Relaxed structures: Mn2FeCo

In Mn2FeCo, every Fe atom was replaced by Ni, Ru or Pd. Each began in the structure of Mn2FeCo, and the atoms and the lattice relaxed within its symmetry.

Mn2RuCo (Pmmm), held on the lattice of Mn2FeCo, spin-polarized, relaxed in LDA:
{"group": "Pmmm", "cell": {"a": 2.696, "b": 3.901, "c": 3.953}, "sites": [["Co", "1f", 0.5, 0.5, 0], ["Mn", "1d", 0.5, 0, 0.5], ["Mn", "1g", 0, 0.5, 0.5], ["Ru", "1a", 0, 0, 0]]}
